Relaxed structures: EuSnN2

Biaxial strain was applied to EuSnN2 in the (10-10) plane. Positive strain is tensile. Indices refer to the conventional cell of the ordered crystal (P3m1). The atoms and the rest of the lattice relaxed, so that the only stress is the imposed one.

EuSnN2 (P3m1), -1% biaxial strain in the (10-10) plane, spin-polarized, relaxed in PBE (VASP):
{"group": "Cm", "cell": {"a": 6.576, "b": 3.714, "c": 5.97, "beta": 90.15}, "sites": [["Eu", "2a", 0.1686, 0.5, 0.9879], ["N", "2a", 0.167, 0.5, 0.4072], ["N", "2a", 0.4987, 0.5, 0.8493], ["Sn", "2a", 0.499, 0.5, 0.5056]]}

EuSnN2 (P3m1), -2% biaxial strain in the (10-10) plane, spin-polarized, relaxed in PBE (VASP):
{"group": "Cm", "cell": {"a": 6.657, "b": 3.677, "c": 5.909, "beta": 90.33}, "sites": [["Eu", "2a", 0.1708, 0.5, 0.9872], ["N", "2a", 0.1671, 0.5, 0.4082], ["N", "2a", 0.4975, 0.5, 0.8508], ["Sn", "2a", 0.4979, 0.5, 0.5039]]}

EuSnN2 (P3m1), -3% biaxial strain in the (10-10) plane, spin-polarized, relaxed in PBE (VASP):
{"group": "Cm", "cell": {"a": 6.739, "b": 3.639, "c": 5.849, "beta": 90.48}, "sites": [["Eu", "2a", 0.1726, 0.5, 0.9863], ["N", "2a", 0.1674, 0.5, 0.4093], ["N", "2a", 0.4963, 0.5, 0.8523], ["Sn", "2a", 0.497, 0.5, 0.5021]]}

EuSnN2 (P3m1), -3% biaxial strain in the (10-10) plane, other dimensions held, spin-polarized, relaxed in PBE (VASP):
{"group": "Cm", "cell": {"a": 6.498, "b": 3.639, "c": 5.849, "beta": 90.0}, "sites": [["Eu", "2a", 0.1689, 0.5, 0.0098], ["N", "2a", 0.1681, 0.5, 0.5917], ["N", "2a", 0.4977, 0.5, 0.1504], ["Sn", "2a", 0.4986, 0.5, 0.498]]}
